Relaxed structures: SrTiO3

In SrTiO3, a fraction x of the Ti atoms was replaced by Ru. Every composition used one cell of 10 atoms with 2 of these sites, and the atoms and the lattice relaxed.

SrTiO3 (Pm-3m), relaxed in HSEsol (our DFT code):
{"group": "Pm-3m", "cell": {"a": 3.864}, "sites": [["O", "3c", 0, 0.5, 0.5], ["Sr", "1a", 0, 0, 0], ["Ti", "1b", 0.5, 0.5, 0.5]]}

Sr2TiRuO6 (Fm-3m), spin-polarized, relaxed in TM (VASP):
{"group": "Fm-3m", "cell": {"a": 7.853}, "sites": [["O", "24e", 0, 0, 0.2483], ["Ru", "4b", 0, 0, 0.5], ["Sr", "8c", 0.25, 0.25, 0.25], ["Ti", "4a", 0, 0, 0]]}

Sr2TiRuO6 (Fm-3m), spin-polarized, relaxed in HSEsol (our DFT code):
{"group": "Fm-3m", "cell": {"a": 7.737}, "sites": [["O", "24e", 0, 0, 0.2488], ["Ru", "4b", 0, 0, 0.5], ["Sr", "8c", 0.25, 0.25, 0.25], ["Ti", "4a", 0, 0, 0]]}

SrRuO3 (Pm-3m), spin-polarized, relaxed in TM (VASP):
{"group": "Pm-3m", "cell": {"a": 3.955}, "sites": [["O", "3c", 0, 0.5, 0.5], ["Ru", "1b", 0.5, 0.5, 0.5], ["Sr", "1a", 0, 0, 0]]}
